Relaxed structures: Sc2AsSe

The outermost plane of Sc on both faces of a (11-20) film of Sc2AsSe was replaced by Sm, Lu or Bi. The film has 20 atoms in its cell. They relaxed, at the in-plane lattice that an earlier step gave it.

A (11-20) film of Sc2AsSe, about 10 Å thick ({110} on the underlying cubic axes), relaxed in PBEsol:
20
Lattice="6.6459 -0.0001 0 -2.1928 6.2381 0 0 0 20.6352" pbc="T T F"
As -1.096 3.119 6.35
Se 3.323 0 6.454
Sc 1.065 1.574 6.749
Sc 3.388 4.664 6.749
Sc 4.506 1.6 8.336
Sc -0.053 4.638 8.336
As 0 0 8.445
Se 2.227 3.119 8.452
Se 3.323 0 10.318
Sc 1.056 1.555 10.318
As -1.096 3.119 10.318
Sc 3.397 4.683 10.318
As 0 0 12.19
Se 2.227 3.119 12.184
Sc 4.506 1.6 12.299
Sc -0.053 4.638 12.299
Sc 1.065 1.574 13.886
Sc 3.388 4.664 13.886
Se 3.323 0 14.181
As -1.096 3.119 14.285

A (11-20) film of Sc2AsSe, about 10 Å thick ({110} on the underlying cubic axes), relaxed in r2SCAN:
20
Lattice="6.6459 -0.0001 0 -2.1928 6.2381 0 0 0 20.6352" pbc="T T F"
As -1.096 3.119 6.28
Se 3.323 0 6.386
Sc 1.062 1.571 6.686
Sc 3.391 4.667 6.686
Sc 4.512 1.605 8.289
Sc -0.059 4.633 8.289
As 0 0 8.407
Se 2.227 3.119 8.417
Se 3.323 0 10.318
Sc 1.046 1.543 10.318
As -1.096 3.119 10.318
Sc 3.407 4.695 10.318
As 0 0 12.228
Se 2.227 3.119 12.218
Sc 4.512 1.605 12.346
Sc -0.059 4.633 12.346
Sc 1.062 1.571 13.949
Sc 3.391 4.667 13.949
Se 3.323 0 14.249
As -1.096 3.119 14.355

A (11-20) film of Sc2AsSe, about 10 Å thick ({110} on the underlying cubic axes), with Sm for the outermost Sc, spin-polarized, relaxed in PBEsol:
20
Lattice="6.6459 -0.0001 0 -2.1928 6.2381 0 0 0 20.9362" pbc="T T F"
Sm 1.132 1.574 6.496
As -1.096 3.119 6.518
Sm 3.321 4.664 6.496
Se 3.323 0 6.641
Sc 4.512 1.604 8.476
Sc -0.059 4.634 8.476
As 0 0 8.555
Se 2.227 3.119 8.617
Se 3.323 0 10.468
Sc 1.047 1.528 10.468
As -1.096 3.119 10.468
Sc 3.406 4.71 10.468
Se 2.227 3.119 12.319
As 0 0 12.381
Sc 4.512 1.604 12.46
Sc -0.059 4.634 12.46
Se 3.323 0 14.295
Sm 1.132 1.574 14.44
As -1.096 3.119 14.418
Sm 3.321 4.664 14.44

A (11-20) film of Sc2AsSe, about 10 Å thick ({110} on the underlying cubic axes), with Lu for the outermost Sc, relaxed in PBEsol:
20
Lattice="6.6459 -0.0001 0 -2.1928 6.2381 0 0 0 20.9362" pbc="T T F"
As -1.096 3.119 6.44
Se 3.323 0 6.556
Lu 1.098 1.576 6.793
Lu 3.355 4.662 6.793
Sc 4.513 1.609 8.488
Sc -0.06 4.629 8.488
As 0 0 8.596
Se 2.227 3.119 8.633
Se 3.323 0 10.468
Sc 1.05 1.548 10.468
As -1.096 3.119 10.468
Sc 3.403 4.69 10.468
As 0 0 12.341
Se 2.227 3.119 12.303
Sc 4.513 1.609 12.449
Sc -0.06 4.629 12.449
Lu 1.098 1.576 14.143
Lu 3.355 4.662 14.143
Se 3.323 0 14.38
As -1.096 3.119 14.496

A (11-20) film of Sc2AsSe, about 10 Å thick ({110} on the underlying cubic axes), with Lu for the outermost Sc, relaxed in r2SCAN:
20
Lattice="6.6459 -0.0001 0 -2.1928 6.2381 0 0 0 20.9362" pbc="T T F"
As -1.096 3.119 6.375
Se 3.323 0 6.489
Lu 1.096 1.576 6.734
Lu 3.357 4.662 6.734
Sc 4.52 1.613 8.445
Sc -0.067 4.625 8.445
As 0 0 8.554
Se 2.227 3.119 8.598
Se 3.323 0 10.468
Sc 1.04 1.537 10.468
As -1.096 3.119 10.468
Sc 3.413 4.701 10.468
Se 2.227 3.119 12.338
As 0 0 12.382
Sc 4.52 1.613 12.491
Sc -0.067 4.625 12.491
Lu 1.096 1.576 14.202
Lu 3.357 4.662 14.202
Se 3.323 0 14.447
As -1.096 3.119 14.561

A (11-20) film of Sc2AsSe, about 10 Å thick ({110} on the underlying cubic axes), with Bi for the outermost Sc, relaxed in PBEsol:
20
Lattice="6.6459 -0.0001 0 -2.1928 6.2381 0 0 0 20.9362" pbc="T T F"
Bi 0.819 1.282 5.985
Bi 3.634 4.956 5.985
As -1.096 3.119 6.621
Se 3.323 0 6.681
As 0 0 8.421
Sc 4.434 1.602 8.495
Sc 0.019 4.636 8.495
Se 2.227 3.119 8.614
Se 3.323 0 10.468
Sc 1.092 1.589 10.468
As -1.096 3.119 10.468
Sc 3.361 4.649 10.468
Se 2.227 3.119 12.322
Sc 4.434 1.602 12.441
Sc 0.019 4.636 12.441
As 0 0 12.515
Se 3.323 0 14.255
As -1.096 3.119 14.315
Bi 0.819 1.282 14.952
Bi 3.634 4.956 14.952

A (11-20) film of Sc2AsSe, about 10 Å thick ({110} on the underlying cubic axes), with Bi for the outermost Sc, relaxed in r2SCAN:
20
Lattice="6.6459 -0.0001 0 -2.1928 6.2381 0 0 0 20.9362" pbc="T T F"
Bi 0.813 1.291 5.81
Bi 3.64 4.947 5.81
Se 3.323 0 6.623
As -1.096 3.119 6.559
As 0 0 8.386
Sc 4.435 1.603 8.435
Sc 0.018 4.635 8.435
Se 2.227 3.119 8.622
Se 3.323 0 10.468
Sc 1.074 1.574 10.468
As -1.096 3.119 10.468
Sc 3.379 4.664 10.468
Se 2.227 3.119 12.314
As 0 0 12.55
Sc 4.435 1.603 12.502
Sc 0.018 4.635 12.502
Se 3.323 0 14.314
As -1.096 3.119 14.378
Bi 0.813 1.291 15.126
Bi 3.64 4.947 15.126
